Relaxed structures: Cs2SnCl6

In Cs2SnCl6, one Sn atom in 4 was replaced by Sc, Cr or Te. All runs used one cell of 36 atoms, in which the atoms and the lattice relaxed.

Cs2SnCl6 (Fm-3m), relaxed in r2SCAN+rVV10:
{"group": "Fm-3m", "cell": {"a": 10.284}, "sites": [["Cl", "24e", 0, 0, 0.2384], ["Cs", "8c", 0.25, 0.25, 0.25], ["Sn", "4a", 0, 0, 0]]}

Sc substituting for Sn in Cs2SnCl6 (Fm-3m), 1 in 4, spin-polarized, relaxed in r2SCAN:
{"group": "Pm-3m", "cell": {"a": 10.465}, "sites": [["Cl", "6e", 0, 0, 0.2374], ["Cl", "6f", 0.2343, 0.5, 0.5], ["Cl", "12h", 0, 0.2655, 0.5], ["Cs", "8g", 0.2489, 0.2489, 0.2489], ["Sc", "1a", 0, 0, 0], ["Sn", "3c", 0, 0.5, 0.5]]}

Sc substituting for Sn in Cs2SnCl6 (Fm-3m), 1 in 4, spin-polarized, relaxed in PBE:
{"group": "Pm-3m", "cell": {"a": 10.743}, "sites": [["Cl", "6e", 0, 0, 0.2321], ["Cl", "6f", 0.2304, 0.5, 0.5], ["Cl", "12h", 0, 0.2693, 0.5], ["Cs", "8g", 0.2487, 0.2487, 0.2487], ["Sc", "1a", 0, 0, 0], ["Sn", "3c", 0, 0.5, 0.5]]}

Sc substituting for Sn in Cs2SnCl6 (Fm-3m), 1 in 4, spin-polarized, relaxed in r2SCAN+rVV10:
{"group": "Pm-3m", "cell": {"a": 10.269}, "sites": [["Cl", "6e", 0, 0, 0.2416], ["Cl", "6f", 0.2385, 0.5, 0.5], ["Cl", "12h", 0, 0.2613, 0.5], ["Cs", "8g", 0.2489, 0.2489, 0.2489], ["Sc", "1a", 0, 0, 0], ["Sn", "3c", 0, 0.5, 0.5]]}

Cr substituting for Sn in Cs2SnCl6 (Fm-3m), 1 in 4, spin-polarized, relaxed in r2SCAN:
{"group": "Pm-3m", "cell": {"a": 10.429}, "sites": [["Cl", "6e", 0, 0, 0.2212], ["Cl", "6f", 0.2349, 0.5, 0.5], ["Cl", "12h", 0, 0.2644, 0.5], ["Cr", "1a", 0, 0, 0], ["Cs", "8g", 0.2479, 0.2479, 0.2479], ["Sn", "3c", 0, 0.5, 0.5]]}

Cr substituting for Sn in Cs2SnCl6 (Fm-3m), 1 in 4, spin-polarized, relaxed in PBE:
{"group": "Pm-3m", "cell": {"a": 10.7}, "sites": [["Cl", "6e", 0, 0, 0.216], ["Cl", "6f", 0.2311, 0.5, 0.5], ["Cl", "12h", 0, 0.2681, 0.5], ["Cr", "1a", 0, 0, 0], ["Cs", "8g", 0.2477, 0.2477, 0.2477], ["Sn", "3c", 0, 0.5, 0.5]]}

Cr substituting for Sn in Cs2SnCl6 (Fm-3m), 1 in 4, spin-polarized, relaxed in r2SCAN+rVV10:
{"group": "Pm-3m", "cell": {"a": 10.23}, "sites": [["Cl", "6e", 0, 0, 0.2253], ["Cl", "6f", 0.2391, 0.5, 0.5], ["Cl", "12h", 0, 0.2601, 0.5], ["Cr", "1a", 0, 0, 0], ["Cs", "8g", 0.248, 0.248, 0.248], ["Sn", "3c", 0, 0.5, 0.5]]}

Te substituting for Sn in Cs2SnCl6 (Fm-3m), 1 in 4, relaxed in r2SCAN:
{"group": "Pm-3m", "cell": {"a": 10.501}, "sites": [["Cl", "6e", 0, 0, 0.2436], ["Cl", "6f", 0.234, 0.5, 0.5], ["Cl", "12h", 0, 0.2664, 0.5], ["Cs", "8g", 0.2507, 0.2507, 0.2507], ["Sn", "3c", 0, 0.5, 0.5], ["Te", "1a", 0, 0, 0]]}

Te substituting for Sn in Cs2SnCl6 (Fm-3m), 1 in 4, relaxed in PBE:
{"group": "Pm-3m", "cell": {"a": 10.78}, "sites": [["Cl", "6e", 0, 0, 0.2387], ["Cl", "6f", 0.2302, 0.5, 0.5], ["Cl", "12h", 0, 0.2702, 0.5], ["Cs", "8g", 0.2508, 0.2508, 0.2508], ["Sn", "3c", 0, 0.5, 0.5], ["Te", "1a", 0, 0, 0]]}

Te substituting for Sn in Cs2SnCl6 (Fm-3m), 1 in 4, relaxed in r2SCAN+rVV10:
{"group": "Pm-3m", "cell": {"a": 10.304}, "sites": [["Cl", "6e", 0, 0, 0.2478], ["Cl", "6f", 0.2382, 0.5, 0.5], ["Cl", "12h", 0, 0.2622, 0.5], ["Cs", "8g", 0.2505, 0.2505, 0.2505], ["Sn", "3c", 0, 0.5, 0.5], ["Te", "1a", 0, 0, 0]]}
